Relaxed structures: Ti2HfCN2

One point defect at a time was put into Ti2HfCN2: Ti vacancy; Hf-on-Ti antisite; Ti-on-Hf antisite. The perfect cell has 30 atoms. Its lattice was held, and the atoms relaxed.

A neutral Ti vacancy in Ti2HfCN2 (I4/mmm), 30-atom cell, relaxed in PBEsol:
{"group": "I4", "cell": {"a": 6.934, "c": 12.919}, "sites": [["C", "2a", 0, 0, 0.5879], ["C", "8c", 0.1005, 0.6998, 0.1009], ["Hf", "2a", 0, 0, 0.1061], ["Hf", "8c", 0.0992, 0.7019, 0.6008], ["N", "2a", 0, 0, 0.272], ["N", "2a", 0, 0, 0.9322], ["N", "8c", 0.103, 0.6828, 0.7718], ["N", "8c", 0.104, 0.6998, 0.4286], ["Ti", "2a", 0, 0, 0.4282], ["Ti", "8c", 0.0932, 0.7107, 0.9285], ["Ti", "8c", 0.1135, 0.6924, 0.2706]]}

A neutral Ti vacancy in Ti2HfCN2 (I4/mmm), 30-atom cell, relaxed in r2SCAN:
{"group": "I4", "cell": {"a": 6.984, "c": 12.992}, "sites": [["C", "2a", 0, 0, 0.5869], ["C", "8c", 0.1007, 0.6997, 0.101], ["Hf", "2a", 0, 0, 0.1071], ["Hf", "8c", 0.0991, 0.7022, 0.6006], ["N", "2a", 0, 0, 0.2721], ["N", "2a", 0, 0, 0.9329], ["N", "8c", 0.1032, 0.6811, 0.7719], ["N", "8c", 0.105, 0.6999, 0.4284], ["Ti", "2a", 0, 0, 0.4283], ["Ti", "8c", 0.0924, 0.7126, 0.9284], ["Ti", "8c", 0.1128, 0.6913, 0.2706]]}

A neutral Hf-on-Ti antisite in Ti2HfCN2 (I4/mmm), 30-atom cell, relaxed in PBEsol:
{"group": "I4", "cell": {"a": 6.934, "c": 12.919}, "sites": [["C", "2a", 0, 0, 0.5965], ["C", "8c", 0.1001, 0.7, 0.0998], ["Hf", "2a", 0, 0, 0.099], ["Hf", "2a", 0, 0, 0.77], ["Hf", "8c", 0.1003, 0.699, 0.5991], ["N", "2a", 0, 0, 0.271], ["N", "2a", 0, 0, 0.9329], ["N", "8c", 0.1002, 0.7, 0.4288], ["N", "8c", 0.1004, 0.6957, 0.7713], ["Ti", "2a", 0, 0, 0.4313], ["Ti", "8c", 0.0934, 0.7052, 0.2681], ["Ti", "8c", 0.1042, 0.6954, 0.9327]]}

A neutral Hf-on-Ti antisite in Ti2HfCN2 (I4/mmm), 30-atom cell, relaxed in r2SCAN:
{"group": "I4", "cell": {"a": 6.984, "c": 12.992}, "sites": [["C", "2a", 0, 0, 0.5972], ["C", "8c", 0.1001, 0.7, 0.0997], ["Hf", "2a", 0, 0, 0.098], ["Hf", "2a", 0, 0, 0.7705], ["Hf", "8c", 0.1004, 0.6989, 0.5993], ["N", "2a", 0, 0, 0.2709], ["N", "2a", 0, 0, 0.9325], ["N", "8c", 0.1001, 0.6999, 0.4289], ["N", "8c", 0.1003, 0.6967, 0.7713], ["Ti", "2a", 0, 0, 0.4318], ["Ti", "8c", 0.0923, 0.7064, 0.2679], ["Ti", "8c", 0.1064, 0.6942, 0.9327]]}

A neutral Ti-on-Hf antisite in Ti2HfCN2 (I4/mmm), 30-atom cell, relaxed in PBEsol:
{"group": "I4/m", "cell": {"a": 6.934, "c": 12.919}, "sites": [["C", "2a", 0, 0, 0], ["C", "8h", 0.0986, 0.7064, 0.5], ["Hf", "8h", 0.0994, 0.6986, 0], ["N", "4e", 0, 0, 0.3318], ["N", "16i", 0.1003, 0.7002, 0.1712], ["Ti", "2b", 0, 0, 0.5], ["Ti", "4e", 0, 0, 0.1678], ["Ti", "16i", 0.0927, 0.7086, 0.3316]]}

A neutral Ti-on-Hf antisite in Ti2HfCN2 (I4/mmm), 30-atom cell, relaxed in r2SCAN:
{"group": "I4/m", "cell": {"a": 6.984, "c": 12.992}, "sites": [["C", "2a", 0, 0, 0], ["C", "8h", 0.0986, 0.7056, 0.5], ["Hf", "8h", 0.0998, 0.6987, 0], ["N", "4e", 0, 0, 0.3314], ["N", "16i", 0.1009, 0.7003, 0.1712], ["Ti", "2b", 0, 0, 0.5], ["Ti", "4e", 0, 0, 0.1673], ["Ti", "16i", 0.0915, 0.7102, 0.3314]]}
